Relaxed structures: In6GaN2As5

One point defect at a time was put into In6GaN2As5: As vacancy (site 2 of 5); Ga interstitial. The perfect cell has 42 atoms. Its lattice was held, and the atoms relaxed.

In6GaN2As5 (R3m), relaxed in r2SCAN:
{"group": "R3m", "cell": {"a": 4.045, "c": 70.283}, "sites": [["As", "3a", 0, 0, 0.0052], ["As", "3a", 0, 0, 0.1424], ["As", "3a", 0, 0, 0.2862], ["As", "3a", 0, 0, 0.4297], ["As", "3a", 0, 0, 0.5673], ["Ga", "3a", 0, 0, 0.4644], ["In", "3a", 0, 0, 0.0428], ["In", "3a", 0, 0, 0.1802], ["In", "3a", 0, 0, 0.3235], ["In", "3a", 0, 0, 0.6043], ["In", "3a", 0, 0, 0.7477], ["In", "3a", 0, 0, 0.8852], ["N", "3a", 0, 0, 0.7169], ["N", "3a", 0, 0, 0.8544]]}

In6GaN2As5 (R3m), relaxed in PBEsol:
{"group": "R3m", "cell": {"a": 4.026, "c": 70.201}, "sites": [["As", "3a", 0, 0, 0.0052], ["As", "3a", 0, 0, 0.1425], ["As", "3a", 0, 0, 0.2862], ["As", "3a", 0, 0, 0.4297], ["As", "3a", 0, 0, 0.5672], ["Ga", "3a", 0, 0, 0.4644], ["In", "3a", 0, 0, 0.0429], ["In", "3a", 0, 0, 0.1802], ["In", "3a", 0, 0, 0.3234], ["In", "3a", 0, 0, 0.6042], ["In", "3a", 0, 0, 0.7476], ["In", "3a", 0, 0, 0.885], ["N", "3a", 0, 0, 0.7168], ["N", "3a", 0, 0, 0.8543]]}

A neutral As vacancy (site 2 of 5) in In6GaN2As5 (R3m), 42-atom cell, relaxed in r2SCAN:
41
Lattice="0 -7.0061 0 -6.0675 -3.5031 0 0 2.3354 -23.4275" pbc="T T T"
As -5.971 -8.117 -23.107
As -4.141 -4.614 -23.107
As -2.022 -1.278 -23.108
In -6.049 -8.163 -20.405
In -4.064 -4.66 -20.405
In -2.022 -1.189 -20.405
N -4.038 -7.002 -19.912
N -2.022 -3.51 -19.912
N -0.007 0.004 -19.912
In -4.041 -7.003 -17.734
In -2.022 -3.508 -17.734
In -0.004 0.003 -17.734
As -2.022 -5.838 -16.657
As -4.045 -2.335 -16.666
As 0 -2.335 -16.666
Ga -6.065 -5.84 -14.219
Ga -2.022 -5.836 -14.211
Ga -4.048 -2.337 -14.219
As -6.066 -8.173 -13.411
As -4.046 -4.67 -13.411
As -2.022 -1.169 -13.419
In -2.022 -1.168 -10.757
In -4.045 -4.671 -10.745
In 0 -4.671 -10.745
N -4.055 -7.001 -10.216
N -6.058 -3.498 -10.216
N -2.022 -3.515 -10.216
In -4.01 -7.026 -8.049
In -2.022 -3.464 -8.049
In -0.035 -0.02 -8.049
As -6.052 -5.848 -6.952
As -4.061 -2.345 -6.952
As -2.022 -5.821 -6.95
In -2.022 -6.265 -4.34
In -3.676 -2.124 -4.342
In -0.369 -2.124 -4.342
As -6.067 -8.175 -3.479
As -4.046 -4.672 -3.479
In -4.045 -4.67 -0.87
In 0 -4.67 -0.87
In -2.022 -1.167 -0.268

A neutral As vacancy (site 2 of 5) in In6GaN2As5 (R3m), 42-atom cell, relaxed in PBEsol:
41
Lattice="0 -6.973 0 -6.0388 -3.4865 0 0 2.3243 -23.4004" pbc="T T T"
As -5.939 -8.08 -23.096
As -4.125 -4.594 -23.096
As -2.013 -1.281 -23.091
In -6.026 -8.131 -20.406
In -4.039 -4.644 -20.406
In -2.013 -1.181 -20.403
N -4.019 -6.972 -19.908
N -2.013 -3.497 -19.908
N -0.006 0.001 -19.908
In -4.023 -6.973 -17.739
In -2.013 -3.494 -17.739
In -0.003 0 -17.739
As -2.013 -5.814 -16.638
As -4.026 -2.327 -16.646
As 0 -2.327 -16.646
Ga -6.035 -5.813 -14.197
Ga -2.013 -5.807 -14.19
Ga -4.029 -2.326 -14.197
As -6.038 -8.135 -13.382
As -4.027 -4.648 -13.382
As -2.013 -1.163 -13.394
In -4.026 -4.646 -10.712
In 0 -4.646 -10.712
In -2.013 -1.16 -10.731
N -4.035 -6.965 -10.199
N -6.029 -3.478 -10.199
N -2.013 -3.495 -10.198
In -3.979 -6.997 -8.035
In -2.013 -3.429 -8.034
In -0.047 -0.024 -8.035
As -6.013 -5.822 -6.907
As -2.013 -5.778 -6.908
As -4.052 -2.336 -6.907
In -2.013 -6.272 -4.294
In -3.626 -2.088 -4.292
In -0.4 -2.088 -4.292
As -4.024 -4.645 -3.494
As -0.002 -4.645 -3.494
In -4.024 -4.65 -0.893
In -0.001 -4.65 -0.893
In -2.013 -1.168 -0.32

A neutral Ga interstitial in In6GaN2As5 (R3m), 42-atom cell, relaxed in r2SCAN:
43
Lattice="-0.0001 -7.0061 0 -6.0675 -3.5032 0 0 2.3354 -23.4275" pbc="T T T"
As -2.162 -0.933 -23.117
As -0.071 -4.566 -22.985
As -4.05 -4.342 -22.887
In -2.173 -4.66 -20.874
In -5.071 -2.352 -20.795
In -2.204 -0.586 -20.458
Ga -5.828 -5.983 -19.979
N -1.683 -2.787 -19.855
N -4.517 -7.393 -19.819
N -5.991 -4.06 -19.817
In -2.001 -3.418 -17.76
In -0.001 -0.127 -17.665
In -4.134 -7.157 -17.647
As -2.062 -5.846 -16.842
As -4.063 -2.453 -16.611
As -0.005 -2.408 -16.528
Ga -2.033 -5.846 -14.32
Ga -4.047 -2.371 -14.161
Ga -0.003 -2.362 -14.102
As -4.024 -4.702 -13.398
As -0.023 -4.716 -13.411
As -2.036 -1.153 -13.427
In -0.023 -4.652 -10.737
In -4.046 -4.645 -10.733
In -2.041 -1.12 -10.749
N -4.059 -6.966 -10.226
N -2.038 -3.457 -10.236
N -0.014 0.026 -10.226
In -4.064 -6.944 -8.064
In -2.036 -3.438 -8.074
In -0.02 0.049 -8.064
As -2.031 -5.765 -6.999
As -4.069 -2.27 -7.007
As -0.02 -2.284 -6.983
In -1.976 -5.677 -4.4
In -0.031 -2.279 -4.383
In -4.11 -2.163 -4.416
As -4.067 -4.534 -3.445
As -2.048 -1.025 -3.406
As -0.002 -4.549 -3.163
In -4.109 -4.49 -0.874
In -2.124 -7.947 -0.821
In -0.018 -4.458 -0.494

A neutral Ga interstitial in In6GaN2As5 (R3m), 42-atom cell, relaxed in PBEsol:
43
Lattice="-0.0001 -6.973 0 -6.0388 -3.4866 0 0 2.3243 -23.4004" pbc="T T T"
As -2.184 -0.907 -23.078
As -0.075 -4.531 -22.939
As -4.047 -4.293 -22.827
In -2.146 -4.656 -20.846
In -5.018 -2.354 -20.782
In -2.19 -0.598 -20.42
Ga -5.78 -5.964 -19.967
N -4.47 -7.373 -19.803
N -5.965 -4.043 -19.804
N -1.667 -2.779 -19.835
In -1.986 -3.402 -17.751
In -0.003 -0.137 -17.659
In -4.114 -7.138 -17.633
As -2.052 -5.821 -16.835
As -4.043 -2.457 -16.587
As 0 -2.404 -16.506
Ga -2.02 -5.822 -14.323
Ga -4.025 -2.363 -14.143
Ga 0 -2.355 -14.082
As -3.998 -4.686 -13.38
As -0.025 -4.701 -13.394
As -2.024 -1.146 -13.412
In -4.026 -4.624 -10.723
In -0.022 -4.632 -10.727
In -2.03 -1.116 -10.74
N -4.04 -6.936 -10.224
N -2.028 -3.441 -10.234
N -0.012 0.022 -10.223
In -4.047 -6.912 -8.069
In -2.027 -3.421 -8.08
In -0.02 0.045 -8.069
As -2.022 -5.738 -6.988
As -4.052 -2.259 -6.993
As -0.022 -2.275 -6.968
In -1.958 -5.642 -4.396
In -0.038 -2.271 -4.374
In -4.098 -2.135 -4.409
As -4.049 -4.505 -3.45
As -2.041 -1.011 -3.389
As -0.005 -4.522 -3.132
In -4.111 -4.458 -0.884
In -2.131 -7.879 -0.805
In -0.037 -4.414 -0.463
